Relaxed structures: ThFe2

In ThFe2, the spins of the Fe atoms were started parallel, alternating in sign from one plane of Fe to the next, or absent. The atoms, the lattice and the sizes of the moments relaxed in each state.

ThFe2 (Fd-3m), spins ferromagnetic, relaxed in PBEsol (VASP):
{"group": "Fd-3m", "origin": 2, "cell": {"a": 7.245}, "sites": [["Fe", "16d", 0, 0, 0.5], ["Th", "8a", 0.125, 0.125, 0.125]]}

ThFe2 (Fd-3m), spins ferromagnetic, relaxed in LDA (our DFT code):
{"group": "Fd-3m", "origin": 2, "cell": {"a": 7.131}, "sites": [["Fe", "16d", 0, 0, 0.5], ["Th", "8a", 0.125, 0.125, 0.125]]}

ThFe2 (started in Fd-3m), spins alternating (001) planes, relaxed in PBEsol (VASP):
{"group": "Imma", "cell": {"a": 5.003, "b": 5.007, "c": 7.398}, "sites": [["Fe", "4a", 0, 0, 0], ["Fe", "4d", 0.25, 0.25, 0.75], ["Th", "4e", 0, 0.25, 0.3751]]}

ThFe2 (Fd-3m), no spin, relaxed in PBEsol (VASP):
{"group": "Fd-3m", "origin": 2, "cell": {"a": 7.153}, "sites": [["Fe", "16d", 0, 0, 0.5], ["Th", "8a", 0.125, 0.125, 0.125]]}

ThFe2 (Fd-3m), no spin, relaxed in LDA (our DFT code):
{"group": "Fd-3m", "origin": 2, "cell": {"a": 7.085}, "sites": [["Fe", "16d", 0, 0, 0.5], ["Th", "8a", 0.125, 0.125, 0.125]]}
